Relaxed structures: SbNbO4

The amount of Sn in SbNbO4 was varied, by putting it in place of one Sb atom in cells of 48 and 24 atoms. In each cell the atoms and the lattice relaxed.

Sn substituting for Sb in SbNbO4 (Pna21), 12.5% Sn, spin-polarized, relaxed in r2SCAN:
48
Lattice="-5.5786 4.9525 -0.0472 5.5679 4.9404 -0.0036 -0.0511 5.0064 -11.8926" pbc="T T T"
Nb -0.668 10.037 -11.898
Nb 4.913 10.025 -11.862
Nb 2.106 12.38 -11.886
O -2.115 8.604 -11.442
O 3.46 8.594 -11.43
O 0.681 8.89 -11.421
O 0.671 13.829 -11.405
O -1.088 10.807 -10.164
O -1.045 5.86 -10.126
O 1.75 6.673 -10.138
O 1.721 11.66 -10.079
Sb -2.986 10.222 -9.012
Sb 2.533 10.194 -8.903
Sb -0.228 7.222 -8.847
Sn -0.204 12.171 -8.808
O 0.801 5.789 -7.888
O -1.981 6.624 -7.863
O 3.547 6.633 -7.859
O 0.833 10.695 -7.846
O -0.407 3.46 -6.824
O -0.421 8.407 -6.651
O -3.224 8.877 -6.693
O 2.36 8.898 -6.658
Nb 0.582 4.898 -5.977
Nb 3.345 7.472 -5.96
Nb -2.223 7.497 -5.95
Nb 0.583 9.842 -5.949
O -0.799 5.982 -5.497
O 1.98 6.342 -5.489
O -0.782 10.994 -5.516
O -3.565 6.349 -5.445
O 0.952 4.118 -4.227
O 3.769 8.245 -4.21
O -1.805 8.251 -4.197
O 0.974 9.088 -4.181
Sb 0.175 2.741 -2.971
Sb -2.593 4.719 -2.957
Sb 0.194 7.682 -2.951
Sb 2.99 4.703 -2.922
O -0.854 9.093 -1.955
O 1.929 3.307 -1.939
O -0.845 4.148 -1.947
O 1.939 8.255 -1.931
O -2.377 5.988 -0.774
O 0.413 1.466 -0.72
O 3.178 5.973 -0.703
O 0.409 6.437 -0.732
Nb 2.168 2.431 -0.008

Sn substituting for Sb in SbNbO4 (Pna21), 12.5% Sn, spin-polarized, relaxed in PBEsol:
48
Lattice="-5.5626 4.9334 -0.0412 5.5522 4.9217 -0.0002 -0.0483 4.9765 -11.8019" pbc="T T T"
Nb -0.681 9.977 -11.815
Nb 4.882 9.967 -11.778
Nb 2.086 12.322 -11.803
O -2.124 8.568 -11.334
O 3.434 8.559 -11.317
O 0.664 8.827 -11.311
O 0.651 13.748 -11.284
O 1.715 6.632 -10.053
O -1.108 10.753 -10.088
O -1.068 5.83 -10.048
O 1.702 11.597 -10.002
Sb -2.968 10.144 -8.926
Sb -0.202 7.21 -8.79
Sb 2.559 10.119 -8.83
Sn -0.179 12.127 -8.763
O 0.806 5.757 -7.809
O -1.965 6.598 -7.788
O 3.547 6.601 -7.787
O 0.836 10.635 -7.778
O -0.398 3.451 -6.765
O -3.202 8.854 -6.657
O -0.409 8.369 -6.613
O 2.37 8.87 -6.626
Nb 0.598 4.884 -5.927
Nb 3.36 7.439 -5.917
Nb -2.198 7.465 -5.909
Nb 0.602 9.806 -5.907
O -0.778 5.978 -5.423
O -3.537 6.315 -5.385
O 1.996 6.31 -5.421
O -0.758 10.962 -5.446
O 0.993 4.105 -4.179
O -1.769 8.22 -4.158
O 3.791 8.216 -4.172
O 1.004 9.049 -4.144
Sb 0.154 2.704 -2.949
Sb -2.612 4.723 -2.939
Sb 2.95 4.705 -2.906
Sb 0.165 7.63 -2.93
O 1.919 3.285 -1.907
O -0.848 4.134 -1.917
O 1.925 8.219 -1.897
O -0.858 9.062 -1.921
O -2.382 5.957 -0.782
O 0.401 1.461 -0.734
O 3.16 5.941 -0.716
O 0.397 6.413 -0.743
Nb 2.144 2.422 -0.01

Sn substituting for Sb in SbNbO4 (Pna21), 25% Sn, spin-polarized, relaxed in r2SCAN:
24
Lattice="0.0095 -4.951 0.0477 -5.5817 0.0109 -0.042 -0.0884 0.1131 -11.8309" pbc="T T T"
Nb -0.693 -4.741 -11.755
Nb -3.508 -2.38 -11.82
O -2.166 -1.213 -11.376
O -4.949 -0.924 -11.325
O -1.122 -3.946 -10.049
O -3.885 -3.103 -10.005
Sb -3.022 -4.573 -8.889
Sn -0.202 -2.639 -8.672
O -4.747 -4.121 -7.785
O -2.029 -3.249 -7.771
O -0.401 -1.497 -6.729
O -3.216 -0.993 -6.611
Nb -5.003 -0.023 -5.956
Nb -2.246 -2.402 -5.901
O -0.798 -3.89 -5.411
O -3.603 -3.528 -5.392
O -1.782 -1.631 -4.158
O -4.614 -0.804 -4.2
Sb -5.399 -2.184 -2.96
Sb -2.589 -0.22 -2.924
O -3.647 -1.616 -1.919
O -0.85 -0.781 -1.911
O -2.391 -3.893 -0.687
O -5.162 -3.448 -0.706

Sn substituting for Sb in SbNbO4 (Pna21), 25% Sn, spin-polarized, relaxed in PBEsol:
24
Lattice="0.0078 -4.933 0.0413 -5.5671 0.0089 -0.0401 -0.0846 0.0982 -11.7511" pbc="T T T"
Nb -3.511 -2.388 -11.752
Nb -0.705 -4.751 -11.694
O -2.179 -1.211 -11.279
O -4.956 -0.963 -11.224
O -1.14 -3.945 -9.994
O -3.888 -3.119 -9.945
Sb -2.995 -4.601 -8.827
Sn -0.183 -2.625 -8.644
O -4.732 -4.124 -7.729
O -2.012 -3.247 -7.712
O -0.398 -1.488 -6.684
O -3.198 -0.984 -6.587
Nb -2.221 -2.397 -5.869
Nb -4.973 -0.022 -5.916
O -0.776 -3.858 -5.354
O -3.575 -3.526 -5.341
O -4.563 -0.803 -4.162
O -1.749 -1.622 -4.131
Sb -5.409 -2.203 -2.947
Sb -2.613 -0.199 -2.912
O -3.645 -1.617 -1.892
O -0.857 -0.78 -1.887
O -2.389 -3.885 -0.709
O -5.154 -3.444 -0.727
